Relaxed structures: ScAlN2

In ScAlN2, every Al atom was replaced by Ga or In. Each began in the structure of ScAlN2, and the atoms and the lattice relaxed within its symmetry.

ScGaN2 (P-3m1), relaxed in PBE (VASP):
{"group": "P-3m1", "cell": {"a": 3.123, "c": 15.155}, "sites": [["Ga", "1a", 0, 0, 0], ["Ga", "2d", "1/3", "2/3", 0.1617], ["N", "2c", 0, 0, 0.2406], ["N", "2d", "1/3", "2/3", 0.4131], ["N", "2d", "1/3", "2/3", 0.9191], ["Sc", "1b", 0, 0, 0.5], ["Sc", "2d", "1/3", "2/3", 0.6741]]}

ScGaN2 (P-3m1), held on the lattice of ScAlN2, relaxed in PBE (VASP):
{"group": "P-3m1", "cell": {"a": 3.046, "c": 14.932}, "sites": [["Ga", "1a", 0, 0, 0], ["Ga", "2d", "1/3", "2/3", 0.1612], ["N", "2c", 0, 0, 0.2397], ["N", "2d", "1/3", "2/3", 0.4128], ["N", "2d", "1/3", "2/3", 0.9195], ["Sc", "1b", 0, 0, 0.5], ["Sc", "2d", "1/3", "2/3", 0.6746]]}
